Crystal record: Pb7S6Se (R3m)

This crystal was derived from Cd7S6Se (R3m; itself made from CdS by substitution) by replacing Cd by Pb.

Structure relaxed by PBE in the program VASP. Relaxed separately: the machine-learned potential SevenNet-l3i5.

Computing times, on virtual CPUs of a shared server
Method | k-points | One run
PBE (VASP) | 6×6×6 | 2.9 min on 12 CPUs
MS2 (VASP) | 6×6×6 | 21 min on 12 CPUs
SevenNet-l3i5 | n/a | under 1 s on 1 CPU
One run is the wall time to compute the 14-atom cell from scratch, at fixed geometry with those k-points, plus any analysis of its bands, orbitals and charges, which differs between methods.

The cell's proportions changed by 35% as it relaxed. A machine-learned potential finds that this structure, once disturbed, distorts and gains at least 120 meV per atom. Spin-orbit coupling is left out of the properties listed below, though the crystal holds Pb. The formation energy's elemental references include the S8 molecule. In PBE, the conduction edge lies off the points of symmetry and was only roughly located, which at times puts the electron mass 10% or more off. In PBE, the valence edge lies off the points of symmetry and was only roughly located, which at times puts the hole mass 10% or more off.

The crystal is trigonal, R3m (No. 160, hexagonal axes), with a = 4.215 Å, c = 97.857 Å. Its sites are S 3a (0, 0, 0.0353), 3a (0, 0, 0.7492), 3a (0, 0, 0.4631), 3a (0, 0, 0.1770), 3a (0, 0, 0.8909), 3a (0, 0, 0.3215); Se 3a (0, 0, 0.6056); Pb 3a (0, 0, 0.0019), 3a (0, 0, 0.7157), 3a (0, 0, 0.4296), 3a (0, 0, 0.1435), 3a (0, 0, 0.8574), 3a (0, 0, 0.5713), 3a (0, 0, 0.2879).

Property | PBE | SevenNet-l3i5
Band gap (eV) | 0.98 | n/a
Formation energy (eV/atom) | −0.389 | −0.395
Volume per atom (Å³) | 35.85 | 36.61
Harmonic-mean electron mass (m_e) | 0.518 | n/a
Harmonic-mean hole mass (m_e) | 0.76 | n/a

In PBE the gap is indirect; the valence edge is mainly S p; the conduction edge is mainly Pb p. Local-orbital LDA in the program CP2K disagrees on the band gap, giving 0.49 eV.

At 0 K, SevenNet-l3i5 finds a vibration that is very soft or unstable.